Relaxed structures: FeCo2Ni

The amount of Al in FeCo2Ni was varied, by putting it in place of one Fe atom in cells of 32 and 16 atoms. In each cell the atoms and the lattice relaxed.

Al substituting for Fe in FeCo2Ni (P4/mmm), 12.5% Al, spin-polarized, relaxed in PBEsol (VASP):
{"group": "I4/mmm", "cell": {"a": 9.82, "c": 7.028}, "sites": [["Al", "2a", 0, 0, 0], ["Co", "16k", 0.1249, 0.3751, 0.25], ["Co", "16m", 0.1264, 0.1264, 0.2541], ["Fe", "2b", 0, 0, 0.5], ["Fe", "4c", 0, 0.5, 0], ["Fe", "8h", 0.25, 0.25, 0.5], ["Ni", "8i", 0, 0.2509, 0], ["Ni", "8j", 0, 0.251, 0.5]]}

Al substituting for Fe in FeCo2Ni (P4/mmm), 25% Al, spin-polarized, relaxed in PBEsol (VASP):
{"group": "I4/mmm", "cell": {"a": 6.942, "c": 7.046}, "sites": [["Al", "2a", 0, 0, 0], ["Co", "16n", 0, 0.2525, 0.2534], ["Fe", "2b", 0, 0, 0.5], ["Fe", "4c", 0, 0.5, 0], ["Ni", "8h", 0.2497, 0.2497, 0.5]]}
